Relaxed structures: HfO2

A uniaxial stress strained HfO2 along [010]. Positive strain is tensile. The atoms and the rest of the lattice relaxed, so that the only stress is the imposed one.

HfO2 (Pnma), -1% uniaxial strain along [010], relaxed in r2SCAN:
{"group": "Pnma", "cell": {"a": 5.555, "b": 3.284, "c": 6.484}, "sites": [["Hf", "4c", 0.2471, 0.25, 0.8892], ["O", "4c", 0.0232, 0.75, 0.6601], ["O", "4c", 0.1403, 0.75, 0.0749]]}

HfO2 (Pnma), -1% uniaxial strain along [010], relaxed in PBEsol:
{"group": "Pnma", "cell": {"a": 5.541, "b": 3.261, "c": 6.47}, "sites": [["Hf", "4c", 0.2461, 0.25, 0.887], ["O", "4c", 0.0242, 0.75, 0.6609], ["O", "4c", 0.1408, 0.75, 0.0739]]}

HfO2 (Pnma), -2% uniaxial strain along [010], relaxed in r2SCAN:
{"group": "Pnma", "cell": {"a": 5.569, "b": 3.25, "c": 6.5}, "sites": [["Hf", "4c", 0.2463, 0.25, 0.8874], ["O", "4c", 0.0237, 0.75, 0.6606], ["O", "4c", 0.1408, 0.75, 0.0741]]}

HfO2 (Pnma), -2% uniaxial strain along [010], relaxed in PBEsol:
{"group": "Pnma", "cell": {"a": 5.555, "b": 3.228, "c": 6.488}, "sites": [["Hf", "4c", 0.2453, 0.25, 0.8852], ["O", "4c", 0.0246, 0.75, 0.6613], ["O", "4c", 0.1412, 0.75, 0.0733]]}

HfO2 (Pnma), -3% uniaxial strain along [010], relaxed in r2SCAN:
{"group": "Pnma", "cell": {"a": 5.583, "b": 3.217, "c": 6.518}, "sites": [["Hf", "4c", 0.2455, 0.25, 0.8855], ["O", "4c", 0.024, 0.75, 0.6611], ["O", "4c", 0.1414, 0.75, 0.0734]]}

HfO2 (Pnma), -3% uniaxial strain along [010], relaxed in PBEsol:
{"group": "Pnma", "cell": {"a": 5.569, "b": 3.195, "c": 6.508}, "sites": [["Hf", "4c", 0.2445, 0.25, 0.8834], ["O", "4c", 0.0248, 0.75, 0.6618], ["O", "4c", 0.1417, 0.75, 0.0726]]}

HfO2 (Pnma), -3% uniaxial strain along [010], other dimensions held, relaxed in r2SCAN:
{"group": "Pnma", "cell": {"a": 5.541, "b": 3.217, "c": 6.468}, "sites": [["Hf", "4c", 0.2453, 0.25, 0.8851], ["O", "4c", 0.025, 0.75, 0.6619], ["O", "4c", 0.1414, 0.75, 0.073]]}

HfO2 (Pnma), -3% uniaxial strain along [010], other dimensions held, relaxed in PBEsol:
{"group": "Pnma", "cell": {"a": 5.527, "b": 3.195, "c": 6.453}, "sites": [["Hf", "4c", 0.2444, 0.25, 0.8831], ["O", "4c", 0.0258, 0.75, 0.6626], ["O", "4c", 0.1417, 0.75, 0.0723]]}
